Relaxed structures: HfTi3Si8

In HfTi3Si8, one Si atom in 24 (next to 2 Hf, 6 Si and 4 Ti) was replaced by Al, Zn or Ge. All runs used one cell of 36 atoms, in which the atoms and the lattice relaxed.

HfTi3Si8 (C2), relaxed in PBEsol (VASP):
{"group": "C2", "cell": {"a": 3.555, "b": 13.633, "c": 7.152, "beta": 90.01}, "sites": [["Hf", "2b", 0, 0.1032, 0.5], ["Si", "2a", 0, 0.4353, 0], ["Si", "2a", 0, 0.7505, 0], ["Si", "2b", 0, 0.4388, 0.5], ["Si", "2b", 0, 0.7557, 0.5], ["Si", "4c", 0, 0.2531, 0.2467], ["Si", "4c", 0, 0.555, 0.7585], ["Ti", "2a", 0, 0.1051, 0], ["Ti", "4c", 0, 0.8977, 0.2484]]}

Al substituting for Si (next to 2 Hf, 6 Si and 4 Ti) in HfTi3Si8 (C2), 1 in 24, relaxed in PBEsol (VASP):
36
Lattice="7.1843 -3.562 0 0.0002 5.3435 -6.7947 0.0002 5.3435 6.7947" pbc="T T T"
Ti 0 5.344 -5.377
Si 1.768 1.789 -3.356
Si 5.416 1.788 -3.359
Si 0.003 3.567 -3.39
Si 7.182 3.558 -3.39
Si 1.768 5.337 -3.359
Si 5.417 5.336 -3.356
Si 3.592 3.562 -3.315
Ti 5.449 0.043 -1.382
Ti 1.791 3.564 -1.377
Ti 5.394 3.561 -1.377
Ti 1.736 7.082 -1.382
Si 7.183 -1.765 -0.868
Si 0 5.344 -0.869
Si 0.002 8.89 -0.868
Si 3.592 1.769 -0.82
Si 3.593 5.356 -0.82
Si 5.424 -1.782 0.703
Si 1.76 8.907 0.703
Si 1.735 1.784 0.761
Si 5.451 1.785 0.763
Si 1.734 5.34 0.763
Si 5.449 5.341 0.761
Hf 3.593 0.004 1.405
Ti 7.182 -0.005 1.424
Hf 3.592 3.562 1.417
Ti 0.002 7.13 1.424
Hf 3.592 7.121 1.405
Si 0 5.344 3.403
Si 3.593 1.773 3.501
Si 1.77 3.562 3.459
Si 5.415 3.563 3.459
Si 3.591 5.352 3.501
Ti 5.453 1.738 5.413
Ti 1.732 5.387 5.413
Al 3.592 3.562 5.785

Zn substituting for Si (next to 2 Hf, 6 Si and 4 Ti) in HfTi3Si8 (C2), 1 in 24, relaxed in PBEsol (VASP):
36
Lattice="7.1776 -3.5609 0 0.0001 5.3415 -6.7939 0.0001 5.3415 6.7939" pbc="T T T"
Ti 0 5.342 -5.383
Si 1.769 1.785 -3.357
Si 5.41 1.785 -3.36
Si 0.005 3.565 -3.389
Si 7.173 3.557 -3.389
Si 1.768 5.337 -3.36
Si 5.409 5.337 -3.357
Si 3.589 3.561 -3.319
Ti 5.441 0.04 -1.382
Ti 1.793 3.561 -1.376
Ti 5.385 3.561 -1.376
Ti 1.736 7.082 -1.382
Si 7.174 -1.766 -0.874
Si 0 5.342 -0.873
Si 0.004 8.888 -0.874
Si 3.59 1.757 -0.823
Si 3.588 5.366 -0.823
Si 5.413 -1.782 0.686
Si 1.764 8.904 0.686
Si 1.733 1.783 0.758
Si 5.446 1.785 0.763
Si 1.732 5.337 0.763
Si 5.444 5.339 0.758
Hf 3.589 0.011 1.409
Ti 7.174 -0.006 1.417
Hf 3.589 3.561 1.408
Ti 0.004 7.128 1.417
Hf 3.589 7.111 1.409
Si 0 5.342 3.404
Si 3.589 1.785 3.511
Si 1.774 3.561 3.461
Si 5.404 3.561 3.461
Si 3.589 5.338 3.511
Ti 5.446 1.74 5.411
Ti 1.732 5.382 5.411
Zn 3.589 3.561 5.849

Ge substituting for Si (next to 2 Hf, 6 Si and 4 Ti) in HfTi3Si8 (C2), 1 in 24, relaxed in PBEsol (VASP):
36
Lattice="7.1624 -3.5592 0 -0.0005 5.3378 -6.8338 -0.0005 5.3378 6.8338" pbc="T T T"
Ti 0 5.338 -5.395
Si 1.763 1.78 -3.376
Si 5.397 1.779 -3.376
Si 0 3.56 -3.412
Si 1.765 5.337 -3.376
Si 5.398 5.337 -3.376
Si -0.001 7.116 -3.412
Si 3.581 3.558 -3.336
Ti 5.394 0.012 -1.407
Ti 1.776 3.558 -1.402
Ti 5.386 3.558 -1.402
Ti 1.767 7.105 -1.407
Si 7.153 -1.776 -0.871
Si 0 5.338 -0.877
Si 0.008 8.892 -0.871
Si 3.58 1.779 -0.838
Si 3.582 5.337 -0.838
Si 1.732 1.779 0.747
Si 5.429 1.778 0.748
Si 1.732 5.339 0.748
Si 5.43 5.337 0.747
Si 5.447 -1.778 0.792
Si 1.714 8.895 0.792
Hf 3.58 0.003 1.419
Ti 0.004 3.562 1.435
Hf 3.581 3.558 1.409
Ti 7.157 3.555 1.435
Hf 3.581 7.114 1.419
Si 1.761 3.558 3.45
Si 5.4 3.558 3.45
Si 0 5.338 3.42
Si 3.582 1.772 3.487
Si 3.58 5.344 3.487
Ti 5.399 1.766 5.427
Ti 1.763 5.35 5.427
Ge 3.581 3.558 5.964
